Relaxed structures: Cd7S4Se2Te

One point defect at a time was put into Cd7S4Se2Te: Se vacancy (site 2 of 2); S-on-Se antisite (site 2 of 2). The perfect cell has 42 atoms. Its lattice was held, and the atoms relaxed.

Cd7S4Se2Te (R3m), relaxed in HSE06:
{"group": "R3m", "cell": {"a": 4.277, "c": 73.59}, "sites": [["Cd", "3a", 0, 0, 0.003], ["Cd", "3a", 0, 0, 0.1423], ["Cd", "3a", 0, 0, 0.2812], ["Cd", "3a", 0, 0, 0.4305], ["Cd", "3a", 0, 0, 0.5697], ["Cd", "3a", 0, 0, 0.7149], ["Cd", "3a", 0, 0, 0.8578], ["S", "3a", 0, 0, 0.1076], ["S", "3a", 0, 0, 0.2468], ["S", "3a", 0, 0, 0.535], ["S", "3a", 0, 0, 0.6803], ["Se", "3a", 0, 0, 0.3943], ["Se", "3a", 0, 0, 0.8217], ["Te", "3a", 0, 0, 0.9646]]}

Cd7S4Se2Te (R3m), relaxed in PBEsol:
{"group": "R3m", "cell": {"a": 4.231, "c": 72.859}, "sites": [["Cd", "3a", 0, 0, 0.0033], ["Cd", "3a", 0, 0, 0.1423], ["Cd", "3a", 0, 0, 0.281], ["Cd", "3a", 0, 0, 0.4307], ["Cd", "3a", 0, 0, 0.5696], ["Cd", "3a", 0, 0, 0.715], ["Cd", "3a", 0, 0, 0.8579], ["S", "3a", 0, 0, 0.1076], ["S", "3a", 0, 0, 0.2468], ["S", "3a", 0, 0, 0.535], ["S", "3a", 0, 0, 0.6803], ["Se", "3a", 0, 0, 0.3945], ["Se", "3a", 0, 0, 0.8218], ["Te", "3a", 0, 0, 0.9648]]}

Cd7S4Se2Te (R3m), relaxed in r2SCAN:
{"group": "R3m", "cell": {"a": 4.273, "c": 73.445}, "sites": [["Cd", "3a", 0, 0, 0.1421], ["Cd", "3a", 0, 0, 0.285], ["Cd", "3a", 0, 0, 0.4303], ["Cd", "3a", 0, 0, 0.5694], ["Cd", "3a", 0, 0, 0.7188], ["Cd", "3a", 0, 0, 0.8577], ["Cd", "3a", 0, 0, 0.9969], ["S", "3a", 0, 0, 0.3197], ["S", "3a", 0, 0, 0.4651], ["S", "3a", 0, 0, 0.7533], ["S", "3a", 0, 0, 0.8924], ["Se", "3a", 0, 0, 0.1783], ["Se", "3a", 0, 0, 0.6056], ["Te", "3a", 0, 0, 0.0354]]}

A neutral Se vacancy (site 2 of 2) in Cd7S4Se2Te (R3m), 42-atom cell, relaxed in HSE06:
41
Lattice="6.4156 -3.704 0 6.4156 3.704 0 -2.1385 1.2347 24.5301" pbc="T T T"
Cd 8.723 -0.097 0.236
Cd 4.343 -0.13 0.407
Cd 0.146 0.008 0.407
S 6.529 1.169 1.022
S 10.785 1.096 1.246
S 2.305 1.224 1.246
Cd 6.859 0.979 3.488
Cd 10.624 0.655 3.861
Cd 2.606 1.584 3.861
Se 6.431 -1.403 4.454
Se 2.292 -1.164 4.454
Cd 4.064 2.592 6.644
Cd 6.272 -1.145 7.096
Cd 8.405 2.549 7.096
S 8.436 0.068 7.816
S 4.137 0.167 7.751
S 6.201 3.742 7.751
Cd 4.167 0.115 10.323
Cd 6.261 3.742 10.323
Cd 8.475 0.046 10.378
Se 4.176 -2.371 11.317
Se 2.003 1.273 11.317
Se 6.322 1.289 11.328
Cd 4.226 -2.431 14.001
Cd 2.08 1.26 14.001
Cd 6.359 1.267 14.008
S 6.366 -1.203 14.825
S 4.221 2.502 14.812
S 8.502 2.496 14.825
Cd 6.412 -1.226 17.396
Cd 4.268 2.475 17.385
Cd 8.545 2.468 17.396
S -0.006 0.007 18.203
S 4.268 0.002 18.203
S 8.558 -0.002 18.22
Cd 0.038 0.012 20.753
Cd 4.286 -0.039 20.753
Cd 8.624 -0.04 20.778
Te 6.456 1.211 21.948
Te 4.329 -2.484 22.058
Te 2.177 1.197 22.058

A neutral Se vacancy (site 2 of 2) in Cd7S4Se2Te (R3m), 42-atom cell, relaxed in PBEsol:
41
Lattice="6.3465 -3.6642 0 6.3465 3.6642 0 -2.1155 1.2214 24.2863" pbc="T T T"
Cd 8.639 -0.102 0.243
Cd 4.3 -0.142 0.433
Cd 0.158 0.011 0.433
S 6.468 1.151 1.007
S 10.674 1.074 1.269
S 2.291 1.211 1.269
Cd 6.809 0.955 3.448
Cd 10.507 0.611 3.858
Cd 2.609 1.588 3.858
Se 6.365 -1.415 4.407
Se 2.292 -1.141 4.407
Cd 4.006 2.572 6.504
Cd 6.19 -1.123 7.026
Cd 8.299 2.529 7.026
S 4.079 0.19 7.649
S 6.106 3.701 7.649
S 8.345 0.068 7.719
Cd 4.119 0.127 10.195
Cd 6.181 3.698 10.195
Cd 8.39 0.042 10.255
Se 4.129 -2.334 11.196
Se 1.97 1.255 11.196
Se 6.257 1.273 11.206
Cd 4.182 -2.404 13.855
Cd 2.058 1.244 13.855
Cd 6.293 1.252 13.862
S 6.299 -1.19 14.675
S 4.176 2.475 14.658
S 8.411 2.468 14.675
Cd 6.344 -1.211 17.224
Cd 4.222 2.448 17.208
Cd 8.452 2.44 17.224
S -0.008 0.007 18.022
S 4.221 0.003 18.022
S 8.467 -0.003 18.045
Cd 0.031 0.021 20.544
Cd 4.228 -0.037 20.544
Cd 8.532 -0.041 20.577
Te 6.381 1.202 21.739
Te 4.279 -2.451 21.868
Te 2.147 1.184 21.868

A neutral Se vacancy (site 2 of 2) in Cd7S4Se2Te (R3m), 42-atom cell, relaxed in r2SCAN:
41
Lattice="6.4091 -3.7003 0 6.4091 3.7003 0 -2.1364 1.2334 24.4815" pbc="T T T"
Cd 8.719 -0.1 0.239
Cd 4.341 -0.14 0.435
Cd 0.155 0.011 0.435
S 6.528 1.165 1.028
S 10.775 1.087 1.271
S 2.31 1.226 1.271
Cd 6.863 0.971 3.485
Cd 10.613 0.625 3.884
Cd 2.629 1.597 3.884
Se 6.427 -1.415 4.444
Se 2.303 -1.158 4.444
Cd 4.052 2.594 6.563
Cd 6.256 -1.139 7.086
Cd 8.387 2.552 7.086
S 4.125 0.187 7.718
S 6.173 3.735 7.718
S 8.431 0.066 7.785
Cd 8.472 0.042 10.344
Cd 4.161 0.125 10.286
Cd 6.245 3.734 10.286
Se 4.17 -2.36 11.285
Se 1.993 1.269 11.285
Se 6.318 1.286 11.296
Cd 4.223 -2.428 13.966
Cd 2.077 1.257 13.966
Cd 6.354 1.265 13.973
S 6.36 -1.201 14.791
S 4.217 2.499 14.774
S 8.493 2.493 14.791
Cd 4.264 2.472 17.346
Cd 6.406 -1.223 17.361
Cd 8.535 2.464 17.361
S -0.008 0.008 18.164
S 4.261 0.003 18.164
S 8.55 -0.002 18.184
Cd 0.035 0.021 20.712
Cd 4.272 -0.041 20.712
Cd 8.619 -0.043 20.742
Te 6.446 1.212 21.905
Te 4.323 -2.479 22.037
Te 2.172 1.196 22.037

A neutral S-on-Se antisite (site 2 of 2) in Cd7S4Se2Te (R3m), 42-atom cell, relaxed in HSE06:
42
Lattice="6.4156 -3.704 0 6.4156 3.704 0 -2.1385 1.2347 24.5301" pbc="T T T"
Cd 0.006 0.004 0.25
Cd 4.277 -0.007 0.25
Cd 8.548 0.004 0.251
S 2.148 1.24 1.039
S 6.406 1.24 1.04
S 10.692 1.224 1.039
Cd 10.692 1.162 3.595
Cd 2.201 1.271 3.595
Cd 6.352 1.271 3.595
Se 2.138 -1.234 4.478
Se 6.415 -1.234 4.478
S 4.277 2.47 4.488
Cd 2.138 -1.235 7.135
Cd 6.415 -1.235 7.135
Cd 4.277 2.47 7.062
S 4.277 0.013 7.891
S 8.565 -0.006 7.891
S 6.404 3.698 7.891
Cd 4.277 0.01 10.443
Cd 8.562 -0.005 10.444
Cd 6.407 3.699 10.443
Se 4.277 -2.463 11.39
Se 2.133 1.231 11.39
Se 6.421 1.231 11.39
Cd 4.278 -2.468 14.055
Cd 2.138 1.234 14.055
Cd 6.416 1.234 14.055
S 2.139 -1.235 14.837
S 6.416 -1.235 14.837
S 4.277 2.469 14.834
Cd 6.418 -1.234 17.394
Cd 4.276 2.47 17.392
Cd 8.555 2.467 17.394
S 0 0 18.169
S 4.277 0 18.169
S 8.555 0 18.178
Cd 0 -0.001 20.706
Cd 4.277 0 20.706
Cd 8.555 0 20.718
Te 4.281 -2.467 21.944
Te 2.138 1.23 21.944
Te 6.413 1.236 21.944

A neutral S-on-Se antisite (site 2 of 2) in Cd7S4Se2Te (R3m), 42-atom cell, relaxed in PBEsol:
42
Lattice="6.3465 -3.6642 0 6.3465 3.6642 0 -2.1155 1.2214 24.2863" pbc="T T T"
Cd 0.007 0.004 0.268
Cd 4.231 -0.008 0.268
Cd 8.455 0.004 0.267
S 2.125 1.227 1.03
S 6.337 1.227 1.03
S 10.577 1.21 1.03
Cd 10.577 1.147 3.566
Cd 2.18 1.259 3.566
Cd 6.281 1.259 3.566
Se 2.115 -1.221 4.436
Se 6.346 -1.221 4.436
S 4.231 2.443 4.448
Cd 4.231 2.443 6.997
Cd 2.115 -1.221 7.073
Cd 6.346 -1.221 7.073
S 4.231 0.013 7.808
S 8.473 -0.006 7.808
S 6.335 3.658 7.808
Cd 4.231 0.01 10.334
Cd 8.471 -0.005 10.334
Cd 6.337 3.659 10.334
Se 4.231 -2.435 11.278
Se 2.109 1.218 11.278
Se 6.353 1.218 11.278
Cd 4.231 -2.442 13.915
Cd 2.115 1.221 13.915
Cd 6.347 1.221 13.915
S 2.116 -1.222 14.685
S 6.347 -1.221 14.685
S 4.231 2.443 14.682
Cd 6.348 -1.221 17.213
Cd 4.23 2.443 17.211
Cd 8.463 2.441 17.213
S 0 0 17.982
S 4.231 0 17.982
S 8.463 0 17.989
Cd 0 0 20.483
Cd 4.231 0 20.483
Cd 8.463 0 20.492
Te 4.234 -2.441 21.736
Te 2.116 1.218 21.736
Te 6.344 1.223 21.736

A neutral S-on-Se antisite (site 2 of 2) in Cd7S4Se2Te (R3m), 42-atom cell, relaxed in r2SCAN:
42
Lattice="6.4091 -3.7003 0 6.4091 3.7003 0 -2.1364 1.2334 24.4815" pbc="T T T"
Cd 0.006 0.004 0.255
Cd 4.272 -0.008 0.255
Cd 8.538 0.004 0.255
S 2.146 1.24 1.039
S 6.398 1.24 1.039
S 10.681 1.222 1.039
Cd 10.681 1.16 3.592
Cd 2.2 1.271 3.592
Cd 6.344 1.271 3.592
Se 2.136 -1.233 4.471
Se 6.408 -1.233 4.471
S 4.272 2.467 4.483
Cd 2.136 -1.233 7.126
Cd 6.409 -1.233 7.126
Cd 4.272 2.467 7.052
S 4.272 0.013 7.873
S 8.556 -0.006 7.874
S 6.397 3.694 7.873
Cd 4.273 0.01 10.423
Cd 8.554 -0.005 10.423
Cd 6.4 3.695 10.423
Se 4.273 -2.46 11.368
Se 2.13 1.23 11.368
Se 6.415 1.23 11.368
Cd 4.273 -2.466 14.029
Cd 2.136 1.233 14.029
Cd 6.41 1.233 14.029
S 2.137 -1.234 14.803
S 6.41 -1.233 14.803
S 4.272 2.467 14.8
Cd 6.411 -1.233 17.359
Cd 4.272 2.467 17.356
Cd 8.546 2.465 17.359
S 0 -0.001 18.126
S 4.273 0 18.126
S 8.547 -0.001 18.133
Cd 0 -0.001 20.66
Cd 4.274 0 20.66
Cd 8.547 -0.001 20.67
Te 4.276 -2.465 21.902
Te 2.137 1.229 21.902
Te 6.407 1.235 21.903
